Trigonal Bi8Se3 from first principles

The starting structure is a calculated one, made by putting other elements into a structure from the Materials Project or the Crystallography Open Database and relaxing it with the learned potential PET-OMat.

We optimised the atoms and lattice with plane-wave r2SCAN+rVV10 in VASP, keeping the symmetry.

Computing times, on virtual CPUs of a shared Intel Xeon server
Method | k-points | One run
r2SCAN+rVV10 (VASP) | 8×8×8 | 7.4 min on 16 CPUs
TM (VASP) | 8×8×8 | 8.8 min on 12 CPUs
HSE06 (VASP) | 5×5×5 | 2.8 h on 16 CPUs
One run is the wall time to compute the 11-atom cell from scratch, at fixed geometry with those k-points, plus any analysis of its bands, orbitals and charges, which differs between methods.

{"space_group": "R-3m (No. 166, hexagonal axes)", "abc_angstrom": [4.372, 4.372, 64.715], "angles": [90, 90, 120], "sites": [["Se", "3a", 0, 0, 0], ["Se", "6c", 0, 0, 0.2832], ["Bi", "6c", 0, 0, 0.0875], ["Bi", "6c", 0, 0, 0.1796], ["Bi", "6c", 0, 0, 0.361], ["Bi", "6c", 0, 0, 0.4468]]}

Method | Formation energy (eV/atom) | Volume per atom (Å³)
r2SCAN+rVV10 | −0.188 | 32.47

It has no band gap in r2SCAN+rVV10.